Relaxed structures: In2Ga2AlAs5

Films of In2Ga2AlAs5 with (100) faces were cut to different thicknesses. Each has the bulk's composition, and bare surfaces. Indices refer to the conventional cell of the ordered crystal (Imm2). On the tetragonal axes of the simpler crystal in which Al and Ga aren't told apart, (100) is of the type {100}. The in-plane lattice was held at the bulk's, and all atoms relaxed.

The (100) surface of In2Ga2AlAs5 (Imm2), 4.1 Å film, relaxed in PBEsol (VASP):
20
Lattice="29.2123 0 0 0 4.1268 0 0 0 15.0613" pbc="T T F"
As 7.488 0 6.013
As 1.42 0 6.073
As 13.41 0 6.296
As 25.191 0 6.311
As 19.33 0 6.504
In 2.609 2.063 7.083
In 8.598 2.063 7.112
Ga 14.307 2.063 7.314
Al 26.138 2.063 7.269
Ga 20.268 2.063 7.486
Ga 5.662 0 7.575
Ga 28.913 0 7.747
Al 11.532 0 7.792
In 23.205 0 7.949
In 17.216 0 7.978
As 4.723 2.063 8.557
As 10.584 2.063 8.75
As 28.016 2.063 8.765
As 16.026 2.063 8.988
As 22.094 2.063 9.048

The (100) surface of In2Ga2AlAs5 (Imm2), 6.2 Å film, relaxed in PBEsol (VASP):
30
Lattice="29.2123 0 0 0 4.1268 0 0 0 17.1226" pbc="T T F"
As 19.108 0 6.203
As 24.991 0 6.196
As 1.195 0 6.276
As 7.122 0 6.276
As 13.139 0 6.331
In 2.644 2.063 6.849
In 8.569 2.063 6.849
Ga 20.267 2.063 6.894
Al 26.134 2.063 6.895
Ga 14.325 2.063 6.953
Ga 0.18 0 8.561
Ga 6.102 0 8.561
Al 12.007 0 8.561
In 17.837 0 8.561
In 23.725 0 8.561
As 4.658 2.063 8.561
As 10.584 2.063 8.561
As 16.182 2.063 8.561
As 22.068 2.063 8.561
As 27.944 2.063 8.561
Ga 14.325 2.063 10.169
Ga 20.267 2.063 10.228
Al 26.134 2.063 10.228
In 2.644 2.063 10.273
In 8.569 2.063 10.273
As 1.195 0 10.847
As 7.122 0 10.846
As 13.139 0 10.792
As 19.108 0 10.92
As 24.991 0 10.927

The (100) surface of In2Ga2AlAs5 (Imm2), 8.2 Å film, relaxed in PBEsol (VASP):
40
Lattice="29.2123 0 0 0 4.1268 0 0 0 19.1838" pbc="T T F"
As 7.076 0 6.043
As 13.285 0 6.14
As 19.271 0 6.27
As 1.01 0 6.353
As 24.967 0 6.405
In 8.457 2.063 6.769
Ga 14.364 2.063 6.936
In 2.428 2.063 7.009
Ga 20.312 2.063 7.138
Al 26.046 2.063 7.212
Ga 5.948 0 8.228
Al 11.923 0 8.195
As 10.542 2.063 8.314
In 17.75 0 8.438
As 4.571 2.063 8.474
Ga 0.011 0 8.599
As 16.134 2.063 8.593
In 23.598 0 8.668
As 21.987 2.063 8.899
As 27.837 2.063 8.863
As 7.381 0 10.284
As 13.231 0 10.321
In 8.992 2.063 10.516
As 1.527 0 10.591
Ga 14.617 2.063 10.585
As 19.177 0 10.71
In 3.144 2.063 10.746
As 25.148 0 10.87
Ga 20.555 2.063 10.956
Al 26.529 2.063 10.989
Ga 5.706 0 12.046
Al 11.44 0 11.971
In 17.034 0 12.175
Ga 28.97 0 12.248
In 23.063 0 12.415
As 10.361 2.063 12.779
As 15.616 2.063 12.831
As 4.665 2.063 12.914
As 27.891 2.063 13.044
As 21.682 2.063 13.141
